Crystal record: Co2AgNi2Al5 (Amm2)

This crystal was modelled from Co2PtNi2Al5 (Amm2; itself made from NiAl by substitution) by replacing Pt by Ag.

How was it computed?
Structure relaxed by PBEsol in the program VASP. Also run on that structure: MS1 (VASP). Relaxed separately: the machine-learned potential PET-OMat-S.

Computing times, on virtual CPUs of a shared Intel Xeon server
Method | k-points | One run
PBEsol (VASP) | 11×8×8 | not given
MS1 (VASP) | 11×8×8 | not given
r2SCAN (GPAW) | 11×8×8 | 41 min on 8 CPUs
PET-OMat-S | n/a | under 1 s on 1 CPU
One run is the wall time to compute the 10-atom cell from scratch, at fixed geometry with those k-points, plus any analysis of its bands, orbitals and charges, which differs between methods.

MS1 is a meta-GGA “made simple”, with one fitted parameter. The density of states is a broadened average over interpolated bands, and can be 20% or more from the value at the Fermi level itself. The spins were started parallel, and another order may lie lower.

What does the calculation predict?
Property | PBEsol | PET-OMat-S | MS1
Formation energy (eV/atom) | −0.485 | −0.461 | n/a
Spin moment per atom (μB) | 0.06 | n/a | 0.16
Volume per atom (Å³) | 12.36 | 12.73 | n/a
Bulk modulus (GPa) | n/a | 148 | n/a
Density of states at E_F (states/eV per atom) | 0.44 | n/a | 0.36

It has no band gap in PBEsol, and the states at the Fermi level are mainly Co d and Ni d. The force field EAM has no result, as it relaxes the crystal to another structure.

What is known of its stability?
At 0 K, PET-OMat-S finds no imaginary vibration in a supercell of 80 atoms.

Where are the atoms?
data_Co2AgNi2Al5
_symmetry_space_group_name_H-M 'Amm2'
_symmetry_Int_Tables_number 38
_cell_length_a 2.9
_cell_length_b 4.134
_cell_length_c 20.621
_cell_angle_alpha 90
_cell_angle_beta 90
_cell_angle_gamma 90
loop_
_atom_site_label
_atom_site_fract_x
_atom_site_fract_y
_atom_site_fract_z
Al1 0.5 0 0.8987
Al2 0.5 0 0.299
Al3 0.5 0 0.7102
Al4 0.5 0 0.1015
Al5 0.5 0 0.4909
Co1 0 0 0.8034
Co2 0 0 0.2014
Ni1 0 0 0.9986
Ni2 0 0 0.3955
Ag1 0 0 0.6009